Relaxed structures: Hg2GeSiAs4

In Hg2GeSiAs4, every As atom was replaced by Sb or Bi. Each began in the structure of Hg2GeSiAs4, and the atoms and the lattice relaxed within its symmetry.

Hg2GeSiAs4 (I-4), relaxed in AM05 (VASP):
{"group": "I-4", "cell": {"a": 5.923, "c": 11.288}, "sites": [["As", "8g", 0.22, 0.2564, 0.372], ["Ge", "2b", 0, 0, 0.5], ["Hg", "2a", 0, 0, 0], ["Hg", "2d", 0, 0.5, 0.75], ["Si", "2c", 0, 0.5, 0.25]]}

Hg2GeSiAs4 (I-4), relaxed in mBEEF (VASP):
{"group": "I-4", "cell": {"a": 5.898, "c": 11.267}, "sites": [["As", "8g", 0.2194, 0.2564, 0.3721], ["Ge", "2b", 0, 0, 0.5], ["Hg", "2a", 0, 0, 0], ["Hg", "2d", 0, 0.5, 0.75], ["Si", "2c", 0, 0.5, 0.25]]}

Hg2GeSiAs4 (I-4), relaxed in r2SCAN+rVV10+SOC (our DFT code):
{"group": "I-4", "cell": {"a": 5.891, "c": 11.175}, "sites": [["As", "8g", 0.2189, 0.2558, 0.3723], ["Ge", "2b", 0, 0, 0.5], ["Hg", "2a", 0, 0, 0], ["Hg", "2d", 0, 0.5, 0.75], ["Si", "2c", 0, 0.5, 0.25]]}

Hg2GeSiAs4 (I-4), relaxed in HSE06 (our DFT code):
{"group": "I-4", "cell": {"a": 5.929, "c": 11.237}, "sites": [["As", "8g", 0.2171, 0.2558, 0.3722], ["Ge", "2b", 0, 0, 0.5], ["Hg", "2a", 0, 0, 0], ["Hg", "2d", 0, 0.5, 0.75], ["Si", "2c", 0, 0.5, 0.25]]}

Hg2GeSiAs4 (I-4), relaxed in r2SCAN0 (our DFT code):
{"group": "I-4", "cell": {"a": 5.876, "c": 11.152}, "sites": [["As", "8g", 0.2162, 0.2553, 0.3724], ["Ge", "2b", 0, 0, 0.5], ["Hg", "2a", 0, 0, 0], ["Hg", "2d", 0, 0.5, 0.75], ["Si", "2c", 0, 0.5, 0.25]]}

Hg2GeSiAs4 (I-4), relaxed in rev-vdW-DF2 (CP2K):
{"group": "I-4", "cell": {"a": 6.038, "c": 11.374}, "sites": [["As", "8g", 0.2177, 0.2571, 0.3717], ["Ge", "2b", 0, 0, 0.5], ["Hg", "2a", 0, 0, 0], ["Hg", "2d", 0, 0.5, 0.75], ["Si", "2c", 0, 0.5, 0.25]]}

Hg2GeSiSb4 (I-4), relaxed in PBEsol (our DFT code):
{"group": "I-4", "cell": {"a": 6.309, "c": 12.226}, "sites": [["Ge", "2b", 0, 0, 0.5], ["Hg", "2a", 0, 0, 0], ["Hg", "2d", 0, 0.5, 0.75], ["Sb", "8g", 0.2297, 0.2548, 0.3729], ["Si", "2c", 0, 0.5, 0.25]]}

Hg2GeSiSb4 (I-4), relaxed in mBEEF (VASP):
{"group": "I-4", "cell": {"a": 6.297, "c": 12.271}, "sites": [["Ge", "2b", 0, 0, 0.5], ["Hg", "2a", 0, 0, 0], ["Hg", "2d", 0, 0.5, 0.75], ["Sb", "8g", 0.2319, 0.2551, 0.3728], ["Si", "2c", 0, 0.5, 0.25]]}

Hg2GeSiSb4 (I-4), relaxed in r2SCAN+rVV10+SOC (our DFT code):
{"group": "I-4", "cell": {"a": 6.295, "c": 12.206}, "sites": [["Ge", "2b", 0, 0, 0.5], ["Hg", "2a", 0, 0, 0], ["Hg", "2d", 0, 0.5, 0.75], ["Sb", "8g", 0.23, 0.2546, 0.373], ["Si", "2c", 0, 0.5, 0.25]]}

Hg2GeSiSb4 (I-4), relaxed in HSE06 (our DFT code):
{"group": "I-4", "cell": {"a": 6.338, "c": 12.249}, "sites": [["Ge", "2b", 0, 0, 0.5], ["Hg", "2a", 0, 0, 0], ["Hg", "2d", 0, 0.5, 0.75], ["Sb", "8g", 0.2272, 0.2547, 0.3729], ["Si", "2c", 0, 0.5, 0.25]]}

Hg2GeSiSb4 (I-4), relaxed in r2SCAN0 (our DFT code):
{"group": "I-4", "cell": {"a": 6.3, "c": 12.162}, "sites": [["Ge", "2b", 0, 0, 0.5], ["Hg", "2a", 0, 0, 0], ["Hg", "2d", 0, 0.5, 0.75], ["Sb", "8g", 0.2276, 0.2543, 0.3731], ["Si", "2c", 0, 0.5, 0.25]]}

Hg2GeSiBi4 (I-4), relaxed in PBEsol (our DFT code):
{"group": "I-4", "cell": {"a": 6.566, "c": 12.574}, "sites": [["Bi", "8g", 0.2308, 0.2546, 0.3731], ["Ge", "2b", 0, 0, 0.5], ["Hg", "2a", 0, 0, 0], ["Hg", "2d", 0, 0.5, 0.75], ["Si", "2c", 0, 0.5, 0.25]]}

Hg2GeSiBi4 (I-4), relaxed in AM05 (VASP):
{"group": "I-4", "cell": {"a": 6.599, "c": 12.655}, "sites": [["Bi", "8g", 0.2308, 0.2546, 0.3731], ["Ge", "2b", 0, 0, 0.5], ["Hg", "2a", 0, 0, 0], ["Hg", "2d", 0, 0.5, 0.75], ["Si", "2c", 0, 0.5, 0.25]]}

Hg2GeSiBi4 (I-4), relaxed in mBEEF (VASP):
{"group": "I-4", "cell": {"a": 6.551, "c": 12.69}, "sites": [["Bi", "8g", 0.2318, 0.2547, 0.3731], ["Ge", "2b", 0, 0, 0.5], ["Hg", "2a", 0, 0, 0], ["Hg", "2d", 0, 0.5, 0.75], ["Si", "2c", 0, 0.5, 0.25]]}

Hg2GeSiBi4 (I-4), relaxed in r2SCAN+rVV10+SOC (our DFT code):
{"group": "I-4", "cell": {"a": 6.565, "c": 12.669}, "sites": [["Bi", "8g", 0.2318, 0.2547, 0.3731], ["Ge", "2b", 0, 0, 0.5], ["Hg", "2a", 0, 0, 0], ["Hg", "2d", 0, 0.5, 0.75], ["Si", "2c", 0, 0.5, 0.25]]}

Hg2GeSiBi4 (I-4), relaxed in HSE06 (our DFT code):
{"group": "I-4", "cell": {"a": 6.595, "c": 12.618}, "sites": [["Bi", "8g", 0.2284, 0.2546, 0.373], ["Ge", "2b", 0, 0, 0.5], ["Hg", "2a", 0, 0, 0], ["Hg", "2d", 0, 0.5, 0.75], ["Si", "2c", 0, 0.5, 0.25]]}

Hg2GeSiBi4 (I-4), relaxed in rev-vdW-DF2 (CP2K):
{"group": "I-4", "cell": {"a": 6.735, "c": 12.802}, "sites": [["Bi", "8g", 0.229, 0.2556, 0.3728], ["Ge", "2b", 0, 0, 0.5], ["Hg", "2a", 0, 0, 0], ["Hg", "2d", 0, 0.5, 0.75], ["Si", "2c", 0, 0.5, 0.25]]}
